Crystal record: HfCu3 (P63/mmc)

This crystal was modelled from HfPd3 (P63/mmc) by replacing Pd by Cu.

Method
The geometry is from r2SCAN (500 eV cutoff) under symmetry constraints. Values from PBEsol and the machine-learned potential PET-OMat-S follow a separate relaxation.

Computing times, on virtual CPUs of a shared Intel Xeon (Granite Rapids) server
Method | k-points | One run
r2SCAN | 7×7×4 | 2.5 min on 2 CPUs
PBEsol | 7×7×4 | 2.8 min on 1 CPU
PET-OMat-S | n/a | under 1 s on 1 CPU
One run is the wall time to compute the 16-atom cell from scratch, at fixed geometry with those k-points, plus any analysis of its bands, orbitals and charges, which differs between methods.

A machine-learned potential finds that this structure, once disturbed, distorts and gains at least 77 meV per atom. The density of states is a broadened average over interpolated bands, and can be 20% or more from the value at the Fermi level itself.

Properties
Property | r2SCAN | PBEsol | PET-OMat-S
Formation energy (eV/atom) | 0.034 | 0.025 | 0.013
Volume per atom (Å³) | 14.26 | 14.04 | 14.56
Bulk modulus (GPa) | n/a | n/a | 129
Density of states within 0.4 eV of E_F (states/eV per atom) | 0.75 | 0.80 | n/a
Highest phonon at Γ (cm⁻¹) | n/a | 222 | 207

It has no band gap in r2SCAN, and the states at the Fermi level are mainly Hf d and Cu d.

Stability
At 0 K, PBEsol finds it unstable, with imaginary vibration at the zone centre (down to 42i cm⁻¹). In r2SCAN it is unstable against its elements.

Structure
Hexagonal, P63/mmc (No. 194), with a = 5.620 Å, c = 8.343 Å
Cu 6h (0.3646, 0.1823, 1/4), 6g (0, 1/2, 0)
Hf 2c (1/3, 2/3, 1/4), 2a (0, 0, 0)